Relaxed structures: GeBiSbTe4

Sheets with different numbers of (0001) layers were taken from layered GeBiSbTe4, stacked as in the bulk. Each sheet stands free in vacuum, and its atoms and in-plane lattice relaxed.

A sheet of GeBiSbTe4 (R3m), 1 layer, relaxed in rVV10:
7
Lattice="4.3383 0 0 -2.1692 3.7571 0 0 0 24.2717" pbc="T T F"
Te 0 0 6.408
Ge 2.169 1.252 7.816
Te 0 2.505 10.116
Bi 0 0 11.941
Te 2.169 1.252 14.081
Sb 0 2.505 16.124
Te 0 0 17.845

A sheet of GeBiSbTe4 (R3m), 2 layers, relaxed in rVV10:
14
Lattice="4.3627 0 0 -2.1814 3.7782 0 0 0 38.2751" pbc="T T F"
Te 0 0 6.35
Ge 2.181 1.259 7.746
Te 0 2.519 10.042
Bi 0 0 11.853
Te 2.181 1.259 13.974
Sb 0 2.519 16.008
Te 0 0 17.728
Te 2.181 1.259 20.548
Ge 0 2.519 21.958
Te 0 0 24.214
Bi 2.181 1.259 26.036
Te 0 2.519 28.147
Sb 0 0 30.191
Te 2.181 1.259 31.89
